Cubic Y6Ni16Si7 from first principles

The starting structure is Materials Project mp-1207874.

Method
VASP relaxed the atoms and the lattice in PBE, with PBE PAW potentials (Si, Ni_pv, Y_sv), a 520 eV cutoff, Gaussian smearing of 0.1 eV and 4×4×4 k-points along the computed cell's own vectors. The spins are collinear and spin–orbit coupling is left out, so no moment has an orbital part. An atom's moment is the part within a sphere round it, so the atoms' moments needn't add up to the cell's.

Computing times, on virtual CPUs of a shared server
Method | k-points | Work | Runs | Total CPU time
PBE (VASP) | 4×4×4 | 1 cell of 29 atoms, relaxed | 2 | 80 min
A total includes any relaxation, mostly from another method's geometry, and further runs for band edges, spin states, other properties or references, whose cells and meshes can differ.

The PBE formation energy is against the pure elements, each relaxed by the same method, and has no fitted corrections. In a test on known compounds, such values lay typically 0.05 eV per atom from measured enthalpies, and over 0.18 in one case of ten. It doesn't show whether the crystal is stable against other compounds.

Results
Property | Method and value
Net spin moment of the 29-atom cell | PBE gives 0.00 μB
Formation energy | PBE gives −0.680 eV/atom
Volume | PBE gives 13.98 Å³ per atom

In PBE the state given has no atom with a moment of 0.1 μB or more, and no gap or one of under 0.1 eV. Its spins started with sizes of 1.5 μB on Ni. The crystal was relaxed from a start with parallel spins. No antiparallel start was tried, and one might keep its moments. The relaxation kept the symmetry of the atoms and their starting spins. Any distortions of under 0.02 Å were then averaged out.

Structure
The crystal is cubic, Fm-3m (No. 225), with a = 11.750 Å. These and the sites are of the conventional cell, and the computed one has 29 atoms.

Element | Site | Position | Spin moment in PBE (μB)
Si | 24d | 0, 1/4, 1/4 | 0.00
Si | 4a | 0, 0, 0 | 0.00
Ni | 32f | 0.1718, 0.1718, 0.3282 | 0.00
Ni | 32f | 0.1208, 0.1208, 0.1208 | 0.00
Y | 24e | 0, 0, 0.2895 | 0.00